Crystal record: TaRh6Al5 (Cmmm)

This crystal was built from TaRu6Al5 (Cmmm) by replacing Ru by Rh.

How was it computed?
Our DFT code relaxed the cell in PBEsol, with our DFT code's soft PAW datasets, plane waves to 420 eV, Gaussian smearing of 0.1 eV. That geometry also served for the hybrid HSE06 (our DFT code). A copy was also relaxed with the machine-learned potential MACE-MPA-0.

Computing times, on virtual CPUs of a shared AMD EPYC server
Method | k-points | One run
PBEsol (our DFT code) | 8×8×5 | 48 s on 1 CPU
SCAN+rVV10 (VASP) | 8×8×5 | not given
r2SCAN (VASP) | 8×8×5 | not given
HSE06 (our DFT code) | 8×8×5 | 77 s on 8 CPUs
MACE-MPA-0 | n/a | under 1 s on 1 CPU
One run is the wall time to compute the 12-atom cell from scratch, at fixed geometry with those k-points, plus any analysis of its bands, orbitals and charges, which differs between methods.

A machine-learned potential finds that this structure, once disturbed, distorts and gains at least 7 meV per atom. HSE06 tends to make a metal's bands too wide and its moments too large, so a GGA is often nearer to measurement. The density of states is a broadened average over interpolated bands, and can be 20% or more from the value at the Fermi level itself.

What does the calculation predict?
Method | Formation energy (eV/atom) | Volume per atom (Å³) | Density of states within 0.4 eV of E_F (states/eV per atom) | Highest phonon at Γ (cm⁻¹)
PBEsol | −0.943 | 13.71 | 0.58 | 349
HSE06 | n/a | n/a | 0.43 | n/a
MACE-MPA-0 | −0.965 | 13.99 | n/a | 332

It has no band gap in PBEsol, and the states at the Fermi level are mainly Rh d. It has none in HSE06 either.

What is known of its stability?
At 0 K, PBEsol finds it unstable against strain.

Where are the atoms?
The crystal is orthorhombic (Cmmm). Its primitive cell in fractional coordinates:
a, b, c = 6.739, 6.739, 6.021 Å; α, β, γ = 90°, 90°, 143.03°
Al 0 0 0.5
Al 0.6688 0.3312 0
Al 0.3312 0.6688 0
Al 0.6658 0.3342 0.5
Al 0.3342 0.6658 0.5
Rh 0.5 0.5 0.2536
Rh 0.5 0.5 0.7464
Rh 0.8324 0.1676 0.253
Rh 0.1676 0.8324 0.747
Rh 0.1676 0.8324 0.253
Rh 0.8324 0.1676 0.747
Ta 0 0 0